Relaxed structures: Ga4Al4AsSb7

The amount of Cd in Ga4Al4AsSb7 was varied, by putting it in place of one Ga atom (site 2 of 4) in cells of 48, 32 and 16 atoms. In each cell the atoms and the lattice relaxed.

Ga4Al4AsSb7 (Cm), relaxed in HSE06:
{"group": "Cm", "cell": {"a": 14.288, "b": 4.318, "c": 14.923, "beta": 100.09}, "sites": [["Al", "2a", 0.0119, 0, 0.0006], ["Al", "2a", 0.248, 0, 0.3721], ["Al", "2a", 0.2495, 0, 0.8849], ["Al", "2a", 0.4963, 0, 0.2476], ["As", "2a", 0.1888, 0, 0.0313], ["Ga", "2a", 0, 0.5, 0.7515], ["Ga", "2a", 0.2456, 0.5, 0.1151], ["Ga", "2a", 0.2495, 0.5, 0.6278], ["Ga", "2a", 0.4991, 0.5, 0.5007], ["Sb", "2a", 0.1855, 0.5, 0.275], ["Sb", "2a", 0.187, 0, 0.5319], ["Sb", "2a", 0.1885, 0.5, 0.7868], ["Sb", "2a", 0.4353, 0.5, 0.1514], ["Sb", "2a", 0.4367, 0, 0.4062], ["Sb", "2a", 0.4376, 0.5, 0.6575], ["Sb", "2a", 0.4406, 0, 0.9096]]}

Cd substituting for Ga (site 2 of 4) in Ga4Al4AsSb7 (Cm), 8.33% Cd, relaxed in r2SCAN:
48
Lattice="-7.1525 -6.494 0.0089 7.1525 -6.494 -0.0089 -2.6192 0 14.7288" pbc="T T T"
Al 0.171 -8.644 0.004
Al -6.993 -6.494 0.026
Al 0.171 -4.344 0.004
As 2.613 -8.661 0.462
As -4.545 -6.494 0.464
As 2.613 -4.327 0.462
Ga -3.955 -8.651 1.705
Ga 3.204 -6.494 1.689
Ga -3.955 -4.336 1.705
Sb -1.331 -8.635 2.207
Sb 5.811 -6.494 2.223
Sb -1.331 -4.353 2.207
Al -0.735 -10.8 3.62
Al -0.685 -6.494 3.645
Al -0.735 -2.188 3.62
Sb -5.251 -8.64 4.047
Sb -5.251 -4.348 4.047
Sb 1.951 -6.494 4.053
Al 2.564 -8.689 5.464
Al -4.551 -6.494 5.492
Al 2.564 -4.299 5.464
Sb -1.99 -10.744 5.93
Sb -1.99 -2.244 5.93
Sb -1.931 -6.494 5.988
Cd 5.839 -6.494 7.35
Ga -1.322 -8.657 7.362
Ga -1.322 -4.33 7.362
Sb 1.293 -8.659 7.84
Sb 1.293 -4.328 7.84
Sb -5.752 -6.494 7.867
Ga -5.192 -8.659 9.256
Ga 1.918 -6.494 9.271
Ga -5.192 -4.329 9.256
Sb -2.579 -8.686 9.694
Sb 4.508 -6.494 9.749
Sb -2.579 -4.302 9.694
Ga -1.974 -10.843 11.106
Ga -1.98 -6.494 11.051
Ga -1.974 -2.145 11.106
Sb -6.508 -8.654 11.587
Sb 0.616 -6.494 11.595
Sb -6.508 -4.334 11.587
Al 1.24 -8.664 13.035
Al -5.908 -6.494 13.043
Al 1.24 -4.324 13.035
Sb -3.24 -10.812 13.42
Sb -3.233 -6.494 13.375
Sb -3.24 -2.176 13.42

Cd substituting for Ga (site 2 of 4) in Ga4Al4AsSb7 (Cm), 8.33% Cd, relaxed in PBEsol:
48
Lattice="-7.1263 -6.4735 0.0106 7.1263 -6.4735 -0.0106 -2.6131 0 14.6716" pbc="T T T"
Al 0.172 -8.615 0.003
Al -6.966 -6.474 0.027
Al 0.172 -4.332 0.003
As 2.608 -8.635 0.467
As -4.525 -6.474 0.47
As 2.608 -4.312 0.467
Ga -3.942 -8.624 1.699
Ga 3.191 -6.474 1.679
Ga -3.942 -4.323 1.699
Sb -1.329 -8.607 2.197
Sb 5.786 -6.474 2.211
Sb -1.329 -4.341 2.197
Al -0.737 -10.765 3.606
Al -0.683 -6.474 3.633
Al -0.737 -2.182 3.606
Sb -5.233 -8.612 4.03
Sb 1.947 -6.474 4.035
Sb -5.233 -4.335 4.03
Al 2.551 -8.662 5.444
Al 2.551 -4.285 5.444
Al -4.537 -6.474 5.473
Sb -1.983 -10.717 5.915
Sb -1.983 -2.23 5.915
Sb -1.925 -6.474 5.97
Ga -1.319 -8.632 7.334
Cd 5.819 -6.474 7.316
Ga -1.319 -4.316 7.334
Sb 1.286 -8.631 7.813
Sb -5.743 -6.474 7.838
Sb 1.286 -4.316 7.813
Ga -5.174 -8.632 9.22
Ga 1.912 -6.474 9.234
Ga -5.174 -4.315 9.22
Sb -2.571 -8.66 9.656
Sb 4.496 -6.474 9.698
Sb -2.571 -4.287 9.656
Ga -1.976 -6.474 11.004
Ga -1.969 -10.811 11.061
Ga -1.969 -2.136 11.061
Sb -6.486 -8.627 11.54
Sb 0.61 -6.474 11.547
Sb -6.486 -4.32 11.54
Al 1.232 -8.637 12.983
Al -5.889 -6.474 12.994
Al 1.232 -4.311 12.983
Sb -3.224 -6.474 13.319
Sb -3.232 -10.778 13.366
Sb -3.232 -2.169 13.366

Cd substituting for Ga (site 2 of 4) in Ga4Al4AsSb7 (Cm), 8.33% Cd, relaxed in HSE06:
48
Lattice="-7.1624 -6.4777 -0.0024 7.1624 -6.4777 0.0024 -2.5995 0 14.7512" pbc="T T T"
Al 0.171 -8.622 0.008
Al -7.002 -6.478 0.017
Al 0.171 -4.333 0.008
As 2.616 -8.64 0.466
As -4.551 -6.478 0.457
As 2.616 -4.315 0.466
Ga -3.956 -8.63 1.703
Ga 3.213 -6.478 1.696
Ga -3.956 -4.326 1.703
Sb -1.329 -8.613 2.21
Sb 5.822 -6.478 2.233
Sb -1.329 -4.342 2.21
Al -0.725 -10.774 3.622
Al -0.676 -6.478 3.65
Al -0.725 -2.181 3.622
Sb -5.255 -8.617 4.046
Sb -5.255 -4.339 4.046
Sb 1.956 -6.478 4.062
Al 2.573 -8.667 5.475
Al -4.549 -6.478 5.495
Al 2.573 -4.289 5.475
Sb -1.993 -10.716 5.924
Sb -1.993 -2.239 5.924
Sb -1.931 -6.478 5.987
Ga -1.31 -8.639 7.373
Cd 5.857 -6.478 7.372
Ga -1.31 -4.317 7.373
Sb 1.307 -8.638 7.85
Sb -5.752 -6.478 7.866
Sb 1.307 -4.317 7.85
Ga -5.182 -8.637 9.266
Ga 1.935 -6.478 9.292
Ga -5.182 -4.318 9.266
Sb -2.569 -8.664 9.707
Sb -2.569 -4.292 9.707
Sb 4.526 -6.478 9.776
Ga -1.953 -10.815 11.13
Ga -1.961 -6.478 11.075
Ga -1.953 -2.14 11.13
Sb -6.496 -8.632 11.602
Sb 0.636 -6.478 11.622
Sb -6.496 -4.323 11.602
Al 1.268 -8.642 13.062
Al -5.888 -6.478 13.059
Al 1.268 -4.313 13.062
Sb -3.226 -10.785 13.445
Sb -3.219 -6.478 13.402
Sb -3.226 -2.17 13.445

Cd substituting for Ga (site 2 of 4) in Ga4Al4AsSb7 (Cm), 12.5% Cd, relaxed in r2SCAN:
32
Lattice="-7.1818 2.1477 -0.004 0.0012 8.5949 -0.0011 -4.5785 -2.1476 -14.8263" pbc="T T T"
Al -11.597 4.292 -14.778
As -9.144 0.006 -14.378
As -9.141 4.292 -14.361
Ga -8.55 2.142 -13.115
Ga -8.543 6.452 -13.135
Sb -5.914 6.463 -12.663
Sb -5.933 2.14 -12.571
Al -5.281 -0.029 -11.174
Al -5.294 4.334 -11.215
Sb -9.851 6.44 -10.794
Sb -9.82 2.153 -10.75
Al -9.15 4.321 -9.314
Al -9.19 8.568 -9.327
Sb -6.585 -0.078 -8.881
Sb -6.543 4.38 -8.901
Cd -5.868 2.152 -7.389
Ga -5.873 6.449 -7.38
Sb -3.158 2.141 -6.922
Sb -3.261 6.455 -6.933
Ga -2.595 0.002 -5.466
Ga -2.586 4.296 -5.509
Sb -7.157 6.461 -5.067
Sb -7.198 2.129 -4.992
Ga -6.54 4.295 -3.66
Ga -6.534 8.592 -3.623
Sb -3.919 4.297 -3.182
Sb -3.927 8.593 -3.151
Al -3.298 2.155 -1.701
Al -3.309 6.437 -1.694
Sb -0.622 2.174 -1.339
Sb -0.635 6.42 -1.318
Al -7.009 2.152 -0.035

Cd substituting for Ga (site 2 of 4) in Ga4Al4AsSb7 (Cm), 12.5% Cd, relaxed in PBEsol:
32
Lattice="-7.1571 2.1397 -0.0037 0.0007 8.561 -0.0007 -4.5621 -2.1395 -14.7707" pbc="T T T"
Al -11.555 4.274 -14.716
As -9.109 0.006 -14.318
As -9.105 4.275 -14.299
Ga -8.52 2.133 -13.064
Ga -8.513 6.427 -13.086
Sb -5.895 6.439 -12.621
Sb -5.916 2.13 -12.52
Al -5.279 4.32 -11.172
Al -5.262 -0.032 -11.127
Sb -9.816 6.414 -10.757
Sb -9.783 2.146 -10.709
Al -9.118 4.306 -9.276
Al -9.159 8.533 -9.29
Sb -6.517 4.358 -8.858
Sb -6.56 -0.073 -8.838
Cd -5.848 2.143 -7.368
Ga -5.853 6.424 -7.351
Sb -3.159 2.132 -6.896
Sb -3.251 6.431 -6.904
Ga -2.578 4.279 -5.489
Ga -2.584 0.002 -5.446
Sb -7.167 2.12 -4.986
Sb -7.134 6.436 -5.049
Ga -6.518 4.278 -3.649
Ga -6.512 8.559 -3.61
Sb -3.908 4.281 -3.174
Sb -3.914 8.559 -3.142
Al -3.286 2.147 -1.694
Al -3.299 6.411 -1.686
Sb -0.621 2.168 -1.338
Sb -0.635 6.391 -1.314
Al -6.983 2.144 -0.039

Cd substituting for Ga (site 2 of 4) in Ga4Al4AsSb7 (Cm), 25% Cd, relaxed in r2SCAN:
16
Lattice="0 -4.3119 0 7.2052 2.156 0.0108 -2.5978 0 14.8789" pbc="T T T"
Al 0.17 0 0.001
As 2.616 0 0.466
Ga 3.203 -2.156 1.716
Sb 5.837 -2.156 2.193
Al 6.477 0 3.603
Sb 1.902 -2.156 4.067
Al 2.584 0 5.516
Sb 5.193 0 5.884
Cd -1.267 0 7.481
Sb 1.468 0 7.962
Ga 2.033 -2.156 9.396
Sb 4.624 -2.156 9.92
Ga -1.953 -2.156 11.265
Sb 0.674 -2.156 11.722
Al 1.284 0 13.186
Sb 3.962 0 13.583

Cd substituting for Ga (site 2 of 4) in Ga4Al4AsSb7 (Cm), 25% Cd, relaxed in PBEsol:
16
Lattice="0 -4.2975 0.0001 7.175 2.1488 0.0089 -2.5906 -0.0003 14.8105" pbc="T T T"
Al 0.172 0 0
As 2.609 0 0.471
Ga 3.189 -2.149 1.708
Sb 5.81 -2.149 2.181
Al 6.449 0 3.589
Sb 1.898 -2.149 4.05
Al 2.573 0 5.496
Sb 5.177 0 5.873
Cd -1.264 0 7.439
Sb 1.448 0 7.926
Ga 2.021 -2.149 9.352
Sb 4.606 -2.149 9.857
Ga -1.95 -2.149 11.206
Sb 0.666 -2.149 11.663
Al 1.274 0 13.125
Sb 3.94 0 13.514

Cd substituting for Ga (site 2 of 4) in Ga4Al4AsSb7 (Cm), 25% Cd, relaxed in HSE06:
16
Lattice="0 -4.3086 0 7.2059 2.1543 0.0105 -2.5988 0 14.8944" pbc="T T T"
Al 0.165 0 0.002
As 2.615 0 0.464
Ga 3.202 -2.154 1.716
Sb 5.839 -2.154 2.196
Al 6.483 0 3.597
Sb 1.903 -2.154 4.071
Al 2.575 0 5.519
Sb 5.188 0 5.873
Cd -1.262 0 7.502
Sb 1.477 0 7.968
Ga 2.032 -2.154 9.405
Sb 4.625 -2.154 9.938
Ga -1.956 -2.154 11.282
Sb 0.677 -2.154 11.736
Al 1.284 0 13.198
Sb 3.959 0 13.602
